Relaxed structures from a DFT study of Si on Ga's site in Ga2O3 (R-3c)

They can include metastable forms and reference structures, such as a clean host or a free molecule. Learned potentials proposed many of the starting structures, and made any amorphous part.

A periodic cell (Ga31O48Si, charge +1), relaxed in r2SCAN:
80
Lattice="-4.9855 -8.6352 0 -9.971 0 0 -4.9855 -2.8784 -8.9624" pbc="T T T"
Ga -9.972 -8.669 -8.653
Ga -14.954 -8.637 -8.673
Ga -12.489 -4.298 -8.652
Ga -7.444 -4.305 -8.653
O -13.94 -10.09 -7.856
O -16.718 -8.785 -7.855
O -14.204 -7.031 -7.855
O -9.111 -10.21 -7.761
O -11.715 -8.772 -7.847
O -9.224 -7.086 -7.841
O -6.482 -5.763 -7.847
O -11.492 -5.738 -7.842
O -9.189 -4.446 -7.841
O -14.253 -4.273 -7.76
O -6.544 -2.785 -7.762
O -11.708 -2.736 -7.845
Ga -12.46 -7.19 -7.022
Ga -7.482 -7.199 -7.022
Ga -9.963 -2.884 -7.022
Si -4.984 -2.88 -6.917
Ga -17.444 -10.085 -6.433
Ga -12.456 -10.069 -6.433
Ga -14.964 -5.757 -6.431
Ga -9.968 -5.759 -6.428
O -10.672 -10.27 -5.671
O -5.712 -4.114 -5.671
O -13.524 -2.894 -5.67
O -15.71 -10.209 -5.612
O -13.217 -8.508 -5.612
O -8.233 -8.522 -5.615
O -15.936 -7.196 -5.61
O -10.948 -7.207 -5.608
O -13.228 -5.882 -5.615
O -8.224 -5.884 -5.609
O -10.733 -4.187 -5.609
O -8.446 -2.873 -5.615
Ga -14.954 -8.637 -4.778
Ga -9.956 -8.642 -4.785
Ga -12.47 -4.326 -4.785
Ga -7.479 -4.307 -4.785
Ga -12.459 -7.205 -4.189
Ga -7.47 -7.192 -4.188
Ga -9.975 -2.876 -4.189
Ga -4.985 -2.88 -4.116
O -11.465 -8.655 -3.392
O -6.496 -8.635 -3.362
O -14.195 -7.325 -3.361
O -9.201 -7.33 -3.361
O -11.715 -5.634 -3.361
O -6.712 -5.604 -3.391
O -8.99 -4.307 -3.361
O -4.008 -4.332 -3.368
O -11.727 -3.012 -3.391
O -6.729 -2.995 -3.367
O -9.214 -1.31 -3.361
O -4.213 -1.309 -3.367
Ga -9.968 -5.758 -2.55
Ga -4.995 -5.767 -2.528
Ga -7.478 -1.423 -2.528
Ga -2.476 -1.449 -2.529
Ga -14.954 -8.637 -1.948
Ga -9.948 -8.642 -1.944
Ga -12.475 -4.336 -1.943
Ga -7.484 -4.298 -1.944
O -13.215 -8.76 -1.122
O -8.2 -8.767 -1.088
O -10.706 -7.076 -1.128
O -5.748 -7.072 -1.122
O -13.455 -5.786 -1.087
O -8.463 -5.737 -1.127
O -10.739 -4.465 -1.128
O -5.746 -4.45 -1.127
O -3.243 -2.759 -1.126
O -8.25 -2.726 -1.087
O -10.943 -1.446 -1.121
O -5.96 -1.435 -1.125
Ga -12.432 -7.214 -0.317
Ga -7.478 -7.164 -0.32
Ga -9.998 -2.899 -0.318
Ga -4.983 -2.88 -0.298

A periodic cell (Ga31O48Si, charge -1), relaxed in r2SCAN:
80
Lattice="-4.9855 -8.6352 0 -9.971 0 0 -4.9855 -2.8784 -8.9624" pbc="T T T"
Ga -10.017 -8.574 -8.722
Ga -7.508 -4.387 -8.721
Ga -12.387 -4.308 -8.722
Ga -14.957 -8.634 -8.63
Si -4.984 -2.877 -8.357
O -9.094 -10.152 -7.87
O -14.216 -4.316 -7.872
O -6.6 -2.798 -7.869
O -13.933 -10.072 -7.834
O -16.713 -8.8 -7.833
O -11.72 -8.754 -7.82
O -9.217 -7.082 -7.826
O -14.222 -7.026 -7.831
O -6.497 -5.772 -7.822
O -11.495 -5.746 -7.827
O -9.199 -4.44 -7.827
O -11.694 -2.738 -7.821
Ga -12.486 -7.185 -6.98
Ga -7.473 -7.221 -6.982
Ga -9.949 -2.862 -6.983
Ga -17.5 -10.156 -6.382
Ga -12.363 -10.077 -6.382
Ga -9.971 -5.758 -6.42
Ga -15 -5.67 -6.383
O -15.705 -10.202 -5.582
O -13.228 -8.504 -5.581
O -8.235 -8.53 -5.612
O -15.936 -7.206 -5.581
O -10.962 -7.171 -5.594
O -13.238 -5.877 -5.611
O -8.249 -5.91 -5.597
O -10.701 -4.193 -5.597
O -8.437 -2.866 -5.612
O -10.744 -10.127 -5.506
O -5.798 -4.245 -5.506
O -13.368 -2.902 -5.507
Ga -9.971 -8.613 -4.761
Ga -12.445 -4.329 -4.762
Ga -7.496 -4.33 -4.762
Ga -14.956 -8.637 -4.705
Ga -4.985 -2.878 -4.391
Ga -12.485 -7.202 -4.169
Ga -7.461 -7.212 -4.172
Ga -9.967 -2.855 -4.171
O -11.447 -8.592 -3.353
O -6.778 -5.616 -3.353
O -9.01 -4.301 -3.351
O -4.015 -4.327 -3.355
O -11.689 -3.059 -3.352
O -6.724 -2.993 -3.354
O -4.216 -1.313 -3.352
O -6.492 -8.642 -3.322
O -14.207 -7.327 -3.319
O -9.19 -7.314 -3.349
O -11.71 -5.649 -3.349
O -9.215 -1.3 -3.319
Ga -5.025 -5.735 -2.585
Ga -2.494 -1.486 -2.584
Ga -7.442 -1.418 -2.584
Ga -9.969 -5.756 -2.527
Ga -9.939 -8.665 -1.959
Ga -12.507 -4.337 -1.959
Ga -7.472 -4.273 -1.959
Ga -14.958 -8.636 -1.737
O -12.95 -8.751 -1.19
O -5.892 -6.843 -1.188
O -11.073 -1.68 -1.188
O -8.212 -8.764 -1.09
O -10.645 -7.077 -1.106
O -13.454 -5.781 -1.09
O -8.493 -5.679 -1.104
O -10.776 -4.517 -1.105
O -5.754 -4.386 -1.115
O -3.298 -2.797 -1.114
O -8.25 -2.733 -1.09
O -5.905 -1.463 -1.114
Ga -12.371 -7.169 -0.33
Ga -7.551 -7.131 -0.328
Ga -9.992 -2.972 -0.327
Ga -4.985 -2.88 -0.282

A periodic cell (Ga31O48Si, atomic moments summing to 0.7 μB), relaxed in r2SCAN:
80
Lattice="-4.9855 -8.6352 0 -9.971 0 0 -4.9855 -2.8784 -8.9624" pbc="T T T"
Ga -9.998 -8.581 -8.7
Ga -7.509 -4.369 -8.7
Ga -12.403 -4.319 -8.702
Ga -14.957 -8.636 -8.633
Si -4.985 -2.878 -8.172
O -13.931 -10.078 -7.835
O -9.095 -10.136 -7.828
O -16.717 -8.801 -7.834
O -11.714 -8.767 -7.845
O -9.21 -7.069 -7.841
O -14.22 -7.025 -7.833
O -11.488 -5.757 -7.843
O -6.49 -5.761 -7.845
O -9.212 -4.439 -7.841
O -14.201 -4.324 -7.83
O -6.615 -2.807 -7.827
O -11.71 -2.739 -7.845
Ga -12.48 -7.191 -6.999
Ga -7.471 -7.214 -6.999
Ga -9.96 -2.865 -7
Ga -17.492 -10.144 -6.369
Ga -12.386 -10.075 -6.368
Ga -9.97 -5.757 -6.419
Ga -14.993 -5.69 -6.369
O -15.703 -10.206 -5.603
O -13.225 -8.498 -5.602
O -8.237 -8.522 -5.61
O -15.942 -7.205 -5.601
O -10.962 -7.177 -5.598
O -13.229 -5.879 -5.61
O -8.243 -5.907 -5.598
O -10.707 -4.19 -5.599
O -8.445 -2.874 -5.61
O -10.752 -10.13 -5.512
O -5.793 -4.251 -5.51
O -13.369 -2.896 -5.512
Ga -14.956 -8.636 -4.782
Ga -9.977 -8.621 -4.764
Ga -12.448 -4.32 -4.763
Ga -7.488 -4.331 -4.763
Ga -4.987 -2.879 -4.374
Ga -12.474 -7.191 -4.183
Ga -7.473 -7.208 -4.183
Ga -9.963 -2.87 -4.184
O -6.492 -8.649 -3.351
O -14.213 -7.32 -3.351
O -8.999 -4.31 -3.351
O -9.207 -1.298 -3.352
O -11.485 -8.591 -3.325
O -9.202 -7.321 -3.35
O -11.71 -5.636 -3.35
O -6.758 -5.649 -3.322
O -4.004 -4.311 -3.348
O -11.668 -3.025 -3.324
O -6.716 -3.009 -3.348
O -4.235 -1.313 -3.348
Ga -5.001 -5.73 -2.575
Ga -2.507 -1.467 -2.575
Ga -7.449 -1.436 -2.577
Ga -9.97 -5.757 -2.531
Ga -9.948 -8.655 -1.961
Ga -12.489 -4.329 -1.96
Ga -7.476 -4.289 -1.961
Ga -14.957 -8.636 -1.937
O -8.213 -8.768 -1.096
O -13.152 -8.74 -1.139
O -10.672 -7.079 -1.107
O -5.797 -7.024 -1.136
O -13.454 -5.774 -1.094
O -8.479 -5.703 -1.105
O -10.762 -4.493 -1.107
O -5.746 -4.433 -1.119
O -3.26 -2.763 -1.117
O -8.245 -2.732 -1.095
O -10.962 -1.511 -1.138
O -5.95 -1.445 -1.119
Ga -12.394 -7.175 -0.325
Ga -7.532 -7.147 -0.325
Ga -9.989 -2.95 -0.325
Ga -4.985 -2.879 -0.303

A periodic cell (Ga75O114Si, charge +1), relaxed in r2SCAN:
190
Lattice="7.4783 10.0743 4.4812 12.4638 -1.4392 -4.4812 -4.9855 11.5135 -4.4812" pbc="T T T"
O 8.182 8.686 -7.752
O 5.924 10.16 -7.752
O 8.33 11.378 -7.752
Si 7.479 10.075 -6.908
Ga 7.475 7.203 -6.435
Ga 4.994 11.513 -6.435
Ga 9.967 11.508 -6.435
O 6.753 8.84 -5.668
O 8.91 10.064 -5.667
O 6.773 11.319 -5.668
O 9.212 4.457 -5.607
O 6.503 5.77 -5.603
O 11.48 5.757 -5.598
O 4.245 7.079 -5.608
O 9.202 7.077 -5.608
O 1.739 8.768 -5.598
O 11.689 8.771 -5.608
O 4.021 10.08 -5.608
O 1.748 11.382 -5.607
O 11.694 11.381 -5.603
O 4.239 13.071 -5.603
O 9.212 13.066 -5.608
O 6.502 14.373 -5.607
O 11.476 14.384 -5.607
O 9.218 15.698 -5.598
Ga 7.477 4.318 -4.777
Ga 12.46 4.304 -4.775
Ga -0.01 8.646 -4.775
Ga 4.985 8.648 -4.782
Ga 9.961 8.628 -4.782
Ga 7.49 12.948 -4.782
Ga 2.495 12.954 -4.777
Ga 12.465 12.951 -4.777
Ga 9.986 17.274 -4.775
Ga 12.464 1.4 -4.17
Ga 4.987 5.763 -4.187
Ga 9.973 5.752 -4.184
Ga -2.527 10.095 -4.17
Ga 2.488 10.076 -4.184
Ga 12.459 10.073 -4.187
Ga 4.99 14.389 -4.187
Ga 9.975 14.396 -4.184
Ga 12.499 18.729 -4.17
Ga 7.479 10.075 -4.12
O 8.5 -0.027 -3.373
O 10.721 1.292 -3.362
O 8.237 3.002 -3.361
O 13.213 2.977 -3.355
O 5.967 4.322 -3.362
O 10.953 4.311 -3.36
O 3.252 5.631 -3.359
O 8.238 5.624 -3.36
O 13.218 5.616 -3.357
O 0.747 7.335 -3.357
O 5.759 7.346 -3.389
O 10.725 7.327 -3.363
O 3.476 8.637 -3.363
O 8.456 8.629 -3.374
O 13.441 8.636 -3.359
O -1.536 8.658 -3.355
O 0.75 9.948 -3.36
O 10.702 9.95 -3.389
O 5.739 9.951 -3.374
O 3.244 11.643 -3.36
O 8.242 11.644 -3.374
O 13.216 11.642 -3.361
O -1.748 11.659 -3.363
O 5.976 12.929 -3.389
O 0.975 12.954 -3.361
O 10.954 12.958 -3.361
O -1.78 14.241 -3.374
O 3.253 14.26 -3.361
O 8.235 14.26 -3.363
O 13.225 14.268 -3.361
O 5.744 15.957 -3.359
O 10.733 15.965 -3.36
O 15.716 16.01 -3.374
O 8.471 17.274 -3.357
O 13.464 17.273 -3.363
O 10.76 18.59 -3.355
Ga 4.992 2.879 -2.538
Ga 9.97 2.878 -2.535
Ga 14.949 2.877 -2.535
Ga -2.49 7.204 -2.535
Ga 2.489 7.197 -2.533
Ga 7.482 7.186 -2.53
Ga 12.466 7.192 -2.533
Ga 0 11.515 -2.535
Ga 4.976 11.516 -2.53
Ga 9.978 11.522 -2.53
Ga 14.954 11.518 -2.538
Ga 2.491 15.826 -2.538
Ga 7.482 15.835 -2.533
Ga 12.465 15.831 -2.535
Ga 9.977 20.143 -2.535
Ga 4.994 -0.006 -1.95
Ga 17.451 12.963 -1.95
Ga -0.009 17.266 -1.95
Ga 2.489 4.312 -1.937
Ga 7.48 4.315 -1.945
Ga 12.464 4.313 -1.942
Ga -0.004 8.638 -1.942
Ga 4.983 8.631 -1.944
Ga 9.977 8.635 -1.944
Ga 14.964 8.635 -1.937
Ga 2.49 12.953 -1.945
Ga 7.477 12.958 -1.944
Ga 12.466 12.956 -1.945
Ga 4.983 17.277 -1.937
Ga 9.976 17.273 -1.942
O 4.243 1.564 -1.125
O 1.505 2.851 -1.087
O 6.5 2.879 -1.119
O -0.76 4.173 -1.114
O 4.225 4.18 -1.114
O 9.219 4.184 -1.119
O 1.732 5.88 -1.116
O 6.721 5.887 -1.123
O 11.709 5.884 -1.115
O 16.708 5.89 -1.114
O 4.004 7.195 -1.121
O 8.992 7.197 -1.12
O 13.984 7.196 -1.116
O 1.734 8.505 -1.116
O 6.724 8.507 -1.127
O 11.711 8.505 -1.121
O 16.721 8.512 -1.087
O 4.229 10.202 -1.12
O 9.213 10.204 -1.127
O 14.21 10.203 -1.114
O 1.508 11.513 -1.119
O 6.499 11.512 -1.127
O 11.484 11.512 -1.123
O 16.467 11.528 -1.125
O 4.231 12.824 -1.123
O 9.214 12.824 -1.12
O 14.2 12.825 -1.119
O 1.736 14.52 -1.119
O 6.722 14.524 -1.121
O 11.71 14.526 -1.119
O 4.001 15.84 -1.114
O 8.992 15.834 -1.115
O 1.726 17.131 -1.125
O 6.719 17.148 -1.116
O 4.21 18.86 -1.087
O 6.488 20.16 -1.114
Ga 2.522 1.424 -0.319
Ga 4.983 5.754 -0.296
Ga 9.972 5.755 -0.289
Ga 2.492 10.075 -0.289
Ga 7.479 10.075 -0.294
Ga 12.469 10.074 -0.296
Ga 17.449 10.107 -0.318
Ga 4.985 14.397 -0.296
Ga 9.973 14.393 -0.289
Ga 2.465 18.692 -0.319
Ga 4.977 2.876 0.296
Ga 2.489 7.195 0.299
Ga 7.479 7.196 0.296
Ga 12.467 7.193 0.299
Ga 4.986 11.514 0.296
Ga 9.972 11.514 0.296
Ga 14.964 11.507 0.296
Ga 2.496 15.841 0.296
Ga 7.48 15.835 0.299
O 5.734 4.441 1.12
O 3.469 5.752 1.121
O 8.459 5.761 1.13
O 5.743 7.065 1.121
O 10.726 7.068 1.133
O 3.251 8.767 1.133
O 8.235 8.767 1.126
O 13.227 8.764 1.121
O 5.967 10.074 1.126
O 10.954 10.077 1.12
O 3.253 11.383 1.13
O 8.234 11.384 1.126
O 13.231 11.381 1.12
O 5.74 13.083 1.121
O 10.725 13.081 1.13
O 3.472 14.403 1.12
O 8.46 14.39 1.132
O 5.74 15.709 1.121
Ga 4.99 8.63 1.949
Ga 9.974 8.642 1.949
Ga 7.472 12.952 1.949
Ga 7.479 10.075 2.534
O 6.506 8.636 3.369
O 9.211 9.951 3.369
O 6.719 11.636 3.369

A periodic cell (Ga31O48Si, charge +1), relaxed in HSE06:
80
Lattice="-4.9855 -8.6352 0 -9.971 0 0 -4.9855 -2.8784 -8.9624" pbc="T T T"
Ga -14.954 -8.636 -8.672
Ga -9.97 -8.674 -8.648
Ga -12.494 -4.299 -8.649
Ga -7.442 -4.3 -8.649
O -13.943 -10.088 -7.858
O -16.716 -8.784 -7.857
O -14.204 -7.032 -7.857
O -9.114 -10.211 -7.754
O -11.716 -8.771 -7.849
O -9.224 -7.087 -7.843
O -6.484 -5.763 -7.85
O -11.494 -5.738 -7.843
O -9.188 -4.444 -7.843
O -14.251 -4.266 -7.753
O -6.537 -2.791 -7.752
O -11.707 -2.735 -7.848
Ga -12.461 -7.189 -7.023
Ga -7.484 -7.2 -7.024
Ga -9.962 -2.885 -7.023
Si -4.981 -2.879 -6.904
Ga -17.447 -10.083 -6.435
Ga -12.455 -10.072 -6.436
Ga -14.96 -5.754 -6.435
Ga -9.969 -5.759 -6.429
O -10.676 -10.27 -5.668
O -5.711 -4.118 -5.669
O -13.519 -2.89 -5.666
O -15.712 -10.208 -5.614
O -13.217 -8.512 -5.613
O -8.233 -8.521 -5.615
O -15.934 -7.194 -5.613
O -10.947 -7.207 -5.61
O -13.227 -5.884 -5.615
O -8.225 -5.883 -5.611
O -10.736 -4.189 -5.61
O -8.446 -2.874 -5.614
Ga -14.955 -8.637 -4.779
Ga -9.956 -8.641 -4.787
Ga -12.472 -4.329 -4.786
Ga -7.479 -4.306 -4.787
Ga -12.46 -7.205 -4.191
Ga -7.469 -7.192 -4.191
Ga -9.976 -2.876 -4.191
Ga -4.983 -2.879 -4.118
O -11.466 -8.653 -3.394
O -6.497 -8.635 -3.362
O -14.195 -7.324 -3.36
O -9.199 -7.33 -3.36
O -11.717 -5.634 -3.359
O -6.713 -5.606 -3.393
O -8.989 -4.305 -3.36
O -4.009 -4.33 -3.365
O -11.726 -3.011 -3.393
O -6.726 -2.996 -3.365
O -9.213 -1.311 -3.361
O -4.214 -1.309 -3.365
Ga -9.969 -5.758 -2.555
Ga -4.998 -5.767 -2.53
Ga -7.476 -1.423 -2.53
Ga -2.476 -1.449 -2.53
Ga -14.955 -8.637 -1.947
Ga -9.949 -8.643 -1.942
Ga -12.478 -4.334 -1.941
Ga -7.48 -4.298 -1.941
O -13.214 -8.759 -1.123
O -8.201 -8.764 -1.087
O -10.705 -7.076 -1.129
O -5.75 -7.072 -1.122
O -13.455 -5.787 -1.085
O -8.462 -5.738 -1.129
O -10.74 -4.466 -1.13
O -5.745 -4.451 -1.125
O -3.244 -2.758 -1.125
O -8.252 -2.728 -1.086
O -10.943 -1.449 -1.121
O -5.961 -1.435 -1.124
Ga -12.429 -7.213 -0.321
Ga -7.479 -7.163 -0.32
Ga -9.999 -2.902 -0.321
Ga -4.984 -2.88 -0.297

A periodic cell (Ga31O48Si, net moment 1 μB), relaxed in HSE06:
80
Lattice="-4.9855 -8.6352 0 -9.971 0 0 -4.9855 -2.8784 -8.9624" pbc="T T T"
Ga -9.97 -8.666 -8.653
Ga -14.952 -8.635 -8.674
Ga -12.487 -4.296 -8.651
Ga -7.439 -4.301 -8.651
O -13.938 -10.088 -7.86
O -16.714 -8.78 -7.855
O -14.199 -7.029 -7.858
O -6.479 -5.76 -7.85
O -9.11 -10.209 -7.759
O -11.711 -8.769 -7.849
O -9.22 -7.085 -7.842
O -11.491 -5.736 -7.844
O -9.183 -4.441 -7.842
O -14.246 -4.264 -7.753
O -6.535 -2.788 -7.753
O -11.705 -2.733 -7.847
Ga -12.457 -7.188 -7.025
Ga -7.479 -7.195 -7.025
Ga -9.96 -2.881 -7.026
Si -4.977 -2.875 -6.909
Ga -17.439 -10.079 -6.433
Ga -12.452 -10.068 -6.436
Ga -14.957 -5.754 -6.436
Ga -9.965 -5.756 -6.428
O -10.669 -10.266 -5.674
O -5.706 -4.113 -5.673
O -13.516 -2.888 -5.671
O -15.706 -10.204 -5.614
O -13.213 -8.508 -5.615
O -8.23 -8.52 -5.617
O -15.929 -7.191 -5.611
O -10.942 -7.204 -5.609
O -13.223 -5.879 -5.617
O -8.219 -5.879 -5.612
O -10.732 -4.186 -5.612
O -8.439 -2.871 -5.615
Ga -14.949 -8.633 -4.781
Ga -9.952 -8.637 -4.786
Ga -12.466 -4.325 -4.787
Ga -7.474 -4.304 -4.787
Ga -12.456 -7.202 -4.191
Ga -7.466 -7.189 -4.19
Ga -9.972 -2.873 -4.191
Ga -4.98 -2.877 -4.118
O -11.464 -8.652 -3.395
O -6.494 -8.633 -3.364
O -14.19 -7.321 -3.362
O -9.196 -7.325 -3.361
O -11.712 -5.633 -3.362
O -6.708 -5.603 -3.392
O -8.988 -4.304 -3.365
O -4.007 -4.329 -3.371
O -11.723 -3.006 -3.393
O -6.722 -2.992 -3.368
O -9.21 -1.308 -3.362
O -4.211 -1.308 -3.369
Ga -9.965 -5.754 -2.555
Ga -4.992 -5.764 -2.531
Ga -7.473 -1.422 -2.53
Ga -2.474 -1.444 -2.53
Ga -14.95 -8.634 -1.95
Ga -9.944 -8.638 -1.942
Ga -12.473 -4.333 -1.944
Ga -7.478 -4.295 -1.944
O -13.212 -8.757 -1.124
O -8.196 -8.762 -1.088
O -10.703 -7.074 -1.131
O -5.745 -7.071 -1.124
O -13.451 -5.784 -1.086
O -8.457 -5.733 -1.13
O -10.736 -4.463 -1.133
O -5.741 -4.445 -1.129
O -3.241 -2.758 -1.13
O -8.248 -2.724 -1.089
O -10.937 -1.443 -1.121
O -5.954 -1.432 -1.126
Ga -12.427 -7.212 -0.32
Ga -7.475 -7.157 -0.325
Ga -9.996 -2.9 -0.326
Ga -4.978 -2.877 -0.298

A periodic cell (Ga31O48Si, charge -1), relaxed in HSE06:
80
Lattice="-4.9855 -8.6352 0 -9.971 0 0 -4.9855 -2.8784 -8.9624" pbc="T T T"
Ga -10.02 -8.576 -8.722
Ga -7.505 -4.39 -8.723
Ga -12.386 -4.305 -8.723
Ga -14.957 -8.634 -8.628
Si -4.984 -2.878 -8.36
O -9.096 -10.154 -7.877
O -14.215 -4.314 -7.878
O -6.599 -2.8 -7.877
O -13.934 -10.073 -7.834
O -16.712 -8.799 -7.832
O -11.724 -8.753 -7.818
O -9.221 -7.083 -7.826
O -14.224 -7.028 -7.831
O -6.496 -5.777 -7.82
O -11.496 -5.744 -7.827
O -9.195 -4.44 -7.827
O -11.691 -2.736 -7.82
Ga -12.488 -7.183 -6.982
Ga -7.478 -7.223 -6.983
Ga -9.947 -2.864 -6.983
Ga -17.498 -10.163 -6.381
Ga -12.361 -10.073 -6.381
Ga -9.971 -5.757 -6.418
Ga -15.007 -5.67 -6.381
O -15.702 -10.203 -5.58
O -13.229 -8.502 -5.579
O -8.237 -8.537 -5.615
O -15.94 -7.207 -5.579
O -10.962 -7.169 -5.595
O -13.243 -5.873 -5.615
O -8.251 -5.91 -5.596
O -10.699 -4.195 -5.596
O -8.432 -2.865 -5.615
O -10.751 -10.123 -5.498
O -5.8 -4.252 -5.497
O -13.362 -2.899 -5.499
Ga -9.974 -8.613 -4.763
Ga -12.443 -4.326 -4.762
Ga -7.496 -4.332 -4.762
Ga -14.957 -8.635 -4.703
Ga -4.985 -2.879 -4.392
Ga -12.482 -7.2 -4.17
Ga -7.465 -7.211 -4.171
Ga -9.965 -2.86 -4.171
O -11.449 -8.59 -3.351
O -9.192 -7.313 -3.352
O -11.711 -5.649 -3.35
O -6.778 -5.62 -3.351
O -9.01 -4.304 -3.351
O -11.684 -3.056 -3.351
O -6.496 -8.641 -3.326
O -14.204 -7.321 -3.324
O -4.013 -4.33 -3.349
O -6.727 -2.992 -3.349
O -9.211 -1.305 -3.324
O -4.214 -1.311 -3.348
Ga -5.027 -5.735 -2.586
Ga -2.491 -1.486 -2.586
Ga -7.44 -1.415 -2.586
Ga -9.97 -5.757 -2.527
Ga -9.937 -8.666 -1.957
Ga -12.506 -4.334 -1.957
Ga -7.47 -4.273 -1.957
Ga -14.957 -8.635 -1.756
O -12.948 -8.751 -1.186
O -5.892 -6.844 -1.186
O -11.072 -1.679 -1.185
O -8.212 -8.762 -1.091
O -10.646 -7.078 -1.105
O -13.452 -5.779 -1.09
O -8.493 -5.68 -1.103
O -10.775 -4.516 -1.104
O -5.755 -4.383 -1.113
O -3.3 -2.798 -1.112
O -8.25 -2.734 -1.092
O -5.9 -1.462 -1.111
Ga -12.373 -7.167 -0.331
Ga -7.551 -7.133 -0.331
Ga -9.991 -2.972 -0.331
Ga -4.985 -2.879 -0.284

A periodic cell (Ga31O48Si, net moment 1 μB), relaxed in HSE06:
80
Lattice="-4.9855 -8.6352 0 -9.971 0 0 -4.9855 -2.8784 -8.9624" pbc="T T T"
Ga -10.004 -8.576 -8.705
Ga -7.512 -4.376 -8.705
Ga -12.396 -4.317 -8.705
Ga -14.956 -8.634 -8.633
Si -4.984 -2.878 -8.21
O -13.933 -10.076 -7.842
O -9.111 -10.147 -7.839
O -16.714 -8.797 -7.841
O -11.715 -8.767 -7.839
O -9.214 -7.073 -7.837
O -14.22 -7.026 -7.84
O -11.49 -5.754 -7.839
O -6.489 -5.762 -7.84
O -9.207 -4.44 -7.837
O -14.202 -4.303 -7.839
O -6.596 -2.816 -7.839
O -11.708 -2.736 -7.839
Ga -12.484 -7.187 -7
Ga -7.476 -7.219 -7
Ga -9.952 -2.865 -7
Ga -17.487 -10.15 -6.366
Ga -12.38 -10.07 -6.366
Ga -9.971 -5.757 -6.414
Ga -15.002 -5.688 -6.367
O -15.699 -10.207 -5.6
O -13.227 -8.497 -5.6
O -8.24 -8.532 -5.617
O -15.945 -7.208 -5.599
O -10.963 -7.178 -5.598
O -13.238 -5.874 -5.616
O -8.245 -5.908 -5.599
O -10.706 -4.191 -5.599
O -8.436 -2.87 -5.616
O -10.766 -10.128 -5.485
O -5.789 -4.264 -5.483
O -13.358 -2.885 -5.484
Ga -14.957 -8.636 -4.776
Ga -9.975 -8.618 -4.764
Ga -12.446 -4.324 -4.764
Ga -7.492 -4.331 -4.764
Ga -4.986 -2.879 -4.378
Ga -12.477 -7.194 -4.181
Ga -7.473 -7.208 -4.181
Ga -9.963 -2.868 -4.181
O -6.492 -8.648 -3.351
O -14.213 -7.32 -3.35
O -9.2 -7.317 -3.355
O -11.709 -5.639 -3.355
O -9.002 -4.309 -3.356
O -11.483 -8.59 -3.324
O -6.761 -5.649 -3.322
O -4.001 -4.321 -3.339
O -11.666 -3.027 -3.323
O -6.726 -3.007 -3.338
O -9.206 -1.297 -3.35
O -4.227 -1.304 -3.338
Ga -5.006 -5.734 -2.584
Ga -2.501 -1.469 -2.583
Ga -7.448 -1.431 -2.584
Ga -9.97 -5.757 -2.538
Ga -9.941 -8.657 -1.961
Ga -12.497 -4.333 -1.96
Ga -7.474 -4.282 -1.96
Ga -14.956 -8.635 -1.921
O -8.21 -8.765 -1.091
O -13.133 -8.74 -1.143
O -10.667 -7.079 -1.112
O -5.809 -7.009 -1.141
O -13.454 -5.779 -1.089
O -8.48 -5.7 -1.11
O -10.765 -4.496 -1.112
O -5.747 -4.429 -1.113
O -3.265 -2.767 -1.112
O -8.248 -2.732 -1.09
O -10.971 -1.526 -1.141
O -5.945 -1.445 -1.111
Ga -12.382 -7.172 -0.333
Ga -7.54 -7.14 -0.333
Ga -9.99 -2.961 -0.333
Ga -4.986 -2.88 -0.3

A periodic cell (Ga31O48Si, charge +1), relaxed in DD-RSH-CAM:
80
Lattice="-4.9855 -8.6352 0 -9.971 0 0 -4.9855 -2.8784 -8.9624" pbc="T T T"
Ga -14.953 -8.636 -8.675
Ga -7.441 -4.303 -8.65
Ga -9.973 -8.673 -8.649
Ga -12.491 -4.296 -8.65
O -13.94 -10.089 -7.858
O -16.717 -8.787 -7.858
O -14.205 -7.029 -7.857
O -11.718 -8.773 -7.848
O -9.224 -7.085 -7.843
O -6.48 -5.765 -7.849
O -11.493 -5.739 -7.843
O -9.188 -4.446 -7.843
O -11.708 -2.731 -7.848
O -9.114 -10.21 -7.749
O -14.25 -4.267 -7.749
O -6.538 -2.79 -7.747
Ga -12.461 -7.189 -7.022
Ga -7.483 -7.201 -7.022
Ga -9.962 -2.885 -7.021
Si -4.981 -2.88 -6.908
Ga -17.448 -10.082 -6.436
Ga -12.455 -10.072 -6.437
Ga -14.96 -5.753 -6.436
Ga -9.97 -5.758 -6.431
O -10.674 -10.275 -5.67
O -5.709 -4.114 -5.67
O -13.523 -2.889 -5.668
O -15.712 -10.211 -5.613
O -13.216 -8.51 -5.612
O -8.233 -8.519 -5.614
O -15.936 -7.193 -5.612
O -10.949 -7.207 -5.609
O -13.227 -5.886 -5.615
O -8.224 -5.885 -5.611
O -10.735 -4.187 -5.61
O -8.448 -2.873 -5.614
Ga -14.955 -8.637 -4.777
Ga -9.956 -8.641 -4.785
Ga -12.472 -4.33 -4.785
Ga -7.481 -4.306 -4.786
Ga -12.46 -7.205 -4.192
Ga -7.468 -7.192 -4.192
Ga -9.975 -2.876 -4.192
Ga -4.982 -2.879 -4.121
O -11.464 -8.653 -3.394
O -6.494 -8.636 -3.361
O -14.196 -7.326 -3.361
O -9.199 -7.332 -3.36
O -11.717 -5.632 -3.359
O -6.714 -5.603 -3.394
O -8.987 -4.306 -3.36
O -4.008 -4.329 -3.365
O -11.726 -3.013 -3.394
O -6.725 -2.998 -3.365
O -9.214 -1.308 -3.36
O -4.216 -1.307 -3.364
Ga -9.968 -5.759 -2.554
Ga -4.998 -5.767 -2.529
Ga -7.475 -1.423 -2.529
Ga -2.475 -1.45 -2.529
Ga -14.955 -8.637 -1.947
Ga -9.948 -8.642 -1.943
Ga -12.478 -4.335 -1.943
Ga -7.481 -4.297 -1.943
O -13.212 -8.762 -1.123
O -8.199 -8.767 -1.086
O -10.704 -7.074 -1.129
O -5.75 -7.069 -1.121
O -13.458 -5.788 -1.084
O -8.464 -5.737 -1.129
O -10.74 -4.469 -1.13
O -5.744 -4.453 -1.126
O -3.244 -2.757 -1.126
O -8.252 -2.725 -1.084
O -10.945 -1.449 -1.121
O -5.962 -1.434 -1.126
Ga -12.428 -7.214 -0.321
Ga -7.48 -7.161 -0.32
Ga -10.001 -2.904 -0.321
Ga -4.984 -2.88 -0.296
